Relaxed structures: La9ScSn2

In La9ScSn2, one Sn atom in 4 was replaced by Al, Ga or In. All runs used one cell of 24 atoms, in which the atoms and the lattice relaxed.

La9ScSn2 (P4/mmm), relaxed in r2SCAN:
{"group": "P4/mmm", "cell": {"a": 5.057, "c": 15.379}, "sites": [["La", "1a", 0, 0, 0], ["La", "2e", 0, 0.5, 0.5], ["La", "2g", 0, 0, 0.3346], ["La", "4i", 0, 0.5, 0.1699], ["Sc", "1c", 0.5, 0.5, 0], ["Sn", "2h", 0.5, 0.5, 0.3368]]}

La9ScSn2 (P4/mmm), relaxed in r2SCAN+SOC:
{"group": "P4/mmm", "cell": {"a": 5.058, "c": 15.388}, "sites": [["La", "1a", 0, 0, 0], ["La", "2e", 0, 0.5, 0.5], ["La", "2g", 0, 0, 0.3346], ["La", "4i", 0, 0.5, 0.17], ["Sc", "1c", 0.5, 0.5, 0], ["Sn", "2h", 0.5, 0.5, 0.3368]]}

Al substituting for Sn in La9ScSn2 (P4/mmm), 1 in 4, relaxed in r2SCAN:
{"group": "I4mm", "cell": {"a": 7.144, "c": 30.643}, "sites": [["Al", "2a", 0, 0, 0.1681], ["La", "4b", 0, 0.5, 0.0004], ["La", "4b", 0, 0.5, 0.1671], ["La", "4b", 0, 0.5, 0.3322], ["La", "8c", 0.246, 0.246, 0.2493], ["La", "8c", 0.2481, 0.2481, 0.0856], ["La", "8c", 0.2497, 0.2497, 0.415], ["Sc", "2a", 0, 0, 0.0001], ["Sc", "2a", 0, 0, 0.501], ["Sn", "2a", 0, 0, 0.3314], ["Sn", "2a", 0, 0, 0.6687], ["Sn", "2a", 0, 0, 0.8314]]}

Al substituting for Sn in La9ScSn2 (P4/mmm), 1 in 4, relaxed in PBEsol:
{"group": "I4mm", "cell": {"a": 7.007, "c": 29.844}, "sites": [["Al", "2a", 0, 0, 0.1675], ["La", "4b", 0, 0.5, 0.0004], ["La", "4b", 0, 0.5, 0.1667], ["La", "4b", 0, 0.5, 0.3325], ["La", "8c", 0.2479, 0.2479, 0.2494], ["La", "8c", 0.2489, 0.2489, 0.0853], ["La", "8c", 0.2499, 0.2499, 0.4153], ["Sc", "2a", 0, 0, 0.0003], ["Sc", "2a", 0, 0, 0.5012], ["Sn", "2a", 0, 0, 0.3319], ["Sn", "2a", 0, 0, 0.6681], ["Sn", "2a", 0, 0, 0.8318]]}

Al substituting for Sn in La9ScSn2 (P4/mmm), 1 in 4, relaxed in r2SCAN+SOC:
{"group": "I4mm", "cell": {"a": 7.145, "c": 30.662}, "sites": [["Al", "2a", 0, 0, 0.168], ["La", "4b", 0, 0.5, 0.0005], ["La", "4b", 0, 0.5, 0.1671], ["La", "4b", 0, 0.5, 0.3322], ["La", "8c", 0.2462, 0.2462, 0.2493], ["La", "8c", 0.2482, 0.2482, 0.0857], ["La", "8c", 0.2497, 0.2497, 0.415], ["Sc", "2a", 0, 0, 0.0002], ["Sc", "2a", 0, 0, 0.501], ["Sn", "2a", 0, 0, 0.3314], ["Sn", "2a", 0, 0, 0.6686], ["Sn", "2a", 0, 0, 0.8314]]}

Ga substituting for Sn in La9ScSn2 (P4/mmm), 1 in 4, relaxed in r2SCAN:
{"group": "I4mm", "cell": {"a": 7.132, "c": 30.609}, "sites": [["Ga", "2a", 0, 0, 0.1688], ["La", "4b", 0, 0.5, 0.001], ["La", "4b", 0, 0.5, 0.167], ["La", "4b", 0, 0.5, 0.3319], ["La", "8c", 0.245, 0.245, 0.2489], ["La", "8c", 0.2472, 0.2472, 0.0859], ["La", "8c", 0.2496, 0.2496, 0.415], ["Sc", "2a", 0, 0, 0.0002], ["Sc", "2a", 0, 0, 0.5013], ["Sn", "2a", 0, 0, 0.3313], ["Sn", "2a", 0, 0, 0.6686], ["Sn", "2a", 0, 0, 0.8309]]}

Ga substituting for Sn in La9ScSn2 (P4/mmm), 1 in 4, relaxed in PBEsol:
{"group": "I4mm", "cell": {"a": 6.996, "c": 29.809}, "sites": [["Ga", "2a", 0, 0, 0.168], ["La", "4b", 0, 0.5, 0.0007], ["La", "4b", 0, 0.5, 0.1666], ["La", "4b", 0, 0.5, 0.3323], ["La", "8c", 0.2466, 0.2466, 0.249], ["La", "8c", 0.2475, 0.2475, 0.0857], ["La", "8c", 0.2499, 0.2499, 0.4153], ["Sc", "2a", 0, 0, 0.0003], ["Sc", "2a", 0, 0, 0.5015], ["Sn", "2a", 0, 0, 0.3318], ["Sn", "2a", 0, 0, 0.668], ["Sn", "2a", 0, 0, 0.8313]]}

Ga substituting for Sn in La9ScSn2 (P4/mmm), 1 in 4, relaxed in r2SCAN+SOC:
{"group": "I4mm", "cell": {"a": 7.133, "c": 30.629}, "sites": [["Ga", "2a", 0, 0, 0.1687], ["La", "4b", 0, 0.5, 0.001], ["La", "4b", 0, 0.5, 0.167], ["La", "4b", 0, 0.5, 0.3319], ["La", "8c", 0.2453, 0.2453, 0.2489], ["La", "8c", 0.2473, 0.2473, 0.086], ["La", "8c", 0.2497, 0.2497, 0.4149], ["Sc", "2a", 0, 0, 0.0002], ["Sc", "2a", 0, 0, 0.5012], ["Sn", "2a", 0, 0, 0.3313], ["Sn", "2a", 0, 0, 0.6686], ["Sn", "2a", 0, 0, 0.8309]]}

In substituting for Sn in La9ScSn2 (P4/mmm), 1 in 4, relaxed in r2SCAN:
{"group": "I4mm", "cell": {"a": 7.164, "c": 30.741}, "sites": [["In", "2a", 0, 0, 0.1682], ["La", "4b", 0, 0.5, 0.1669], ["La", "4b", 0, 0.5, 0.3328], ["La", "4b", 0, 0.5, 0.4999], ["La", "8c", 0.2473, 0.2473, 0.7506], ["La", "8c", 0.2475, 0.2475, 0.5846], ["La", "8c", 0.2491, 0.2491, 0.915], ["Sc", "2a", 0, 0, 0.0001], ["Sc", "2a", 0, 0, 0.5002], ["Sn", "2a", 0, 0, 0.3313], ["Sn", "2a", 0, 0, 0.6685], ["Sn", "2a", 0, 0, 0.832]]}

In substituting for Sn in La9ScSn2 (P4/mmm), 1 in 4, relaxed in PBEsol:
{"group": "I4mm", "cell": {"a": 7.025, "c": 29.935}, "sites": [["In", "2a", 0, 0, 0.1677], ["La", "4b", 0, 0.5, 0.1666], ["La", "4b", 0, 0.5, 0.3331], ["La", "4b", 0, 0.5, 0.4999], ["La", "8c", 0.2478, 0.2478, 0.5843], ["La", "8c", 0.2478, 0.2478, 0.7505], ["La", "8c", 0.2497, 0.2497, 0.9153], ["Sc", "2a", 0, 0, 0.0002], ["Sc", "2a", 0, 0, 0.5004], ["Sn", "2a", 0, 0, 0.3318], ["Sn", "2a", 0, 0, 0.668], ["Sn", "2a", 0, 0, 0.8325]]}

In substituting for Sn in La9ScSn2 (P4/mmm), 1 in 4, relaxed in r2SCAN+SOC:
{"group": "I4mm", "cell": {"a": 7.165, "c": 30.757}, "sites": [["In", "2a", 0, 0, 0.1682], ["La", "4b", 0, 0.5, 0.167], ["La", "4b", 0, 0.5, 0.3327], ["La", "4b", 0, 0.5, 0.4999], ["La", "8c", 0.2474, 0.2474, 0.7505], ["La", "8c", 0.2476, 0.2476, 0.5846], ["La", "8c", 0.2492, 0.2492, 0.915], ["Sc", "2a", 0, 0, 0.0001], ["Sc", "2a", 0, 0, 0.5002], ["Sn", "2a", 0, 0, 0.3313], ["Sn", "2a", 0, 0, 0.6685], ["Sn", "2a", 0, 0, 0.832]]}
